Sn3SiC (Cm)

Sn3SiC was modelled from Ge3SiC (Cm; itself made from Ge by substitution) by replacing Ge by Sn.

VASP relaxed the cell in r2SCAN, with PBE PAW potentials (C, Si, Sn_d), a 520 eV cutoff, Gaussian smearing of 0.1 eV. A copy was also relaxed with the machine-learned potential SevenNet-l3i5.

Computing times, on virtual CPUs of a shared Intel Xeon server
Method | k-points | One run
r2SCAN (VASP) | 9×9×9 | 7.2 min on 16 CPUs
MS-B86bl (VASP) | 9×9×9 | 9.2 min on 16 CPUs
SevenNet-l3i5 | n/a | under 1 s on 1 CPU
One run is the wall time to compute the 10-atom cell from scratch, at fixed geometry with those k-points, plus any analysis of its bands, orbitals and charges, which differs between methods.

The formation energy's elemental references include diamond-cubic C. The density of states is a broadened average over interpolated bands, and can be 20% or more from the value at the Fermi level itself.

Formation energy (eV/atom): r2SCAN gives 0.511, SevenNet-l3i5 gives 0.530
Volume per atom (Å³): r2SCAN gives 23.41, SevenNet-l3i5 gives 23.62
Bulk modulus (GPa): SevenNet-l3i5 gives 61
Density of states at E_F (states/eV per atom): r2SCAN gives 0.11

It has no band gap in r2SCAN.

At 0 K, SevenNet-l3i5 finds no imaginary vibration at the zone centre. In r2SCAN it is unstable against its elements.

The crystal is monoclinic (Cm). Its primitive cell in extended XYZ format, in Å:
10
Lattice="0 -4.0224 0 -6.639 2.0112 -0.0237 -1.8418 2.0112 -8.7746" pbc="T T T"
C -8.057 2.011 -7.52
C -2.433 0 -0.36
Si -2.157 0 -5.761
Si -5.401 -2.011 -1.836
Sn -2.122 2.011 -8.487
Sn -5.786 2.011 -7.447
Sn -4.717 0 -5.846
Sn -1.838 -2.011 -4.16
Sn -5.841 0 -3.313
Sn -2.852 -2.011 -1.449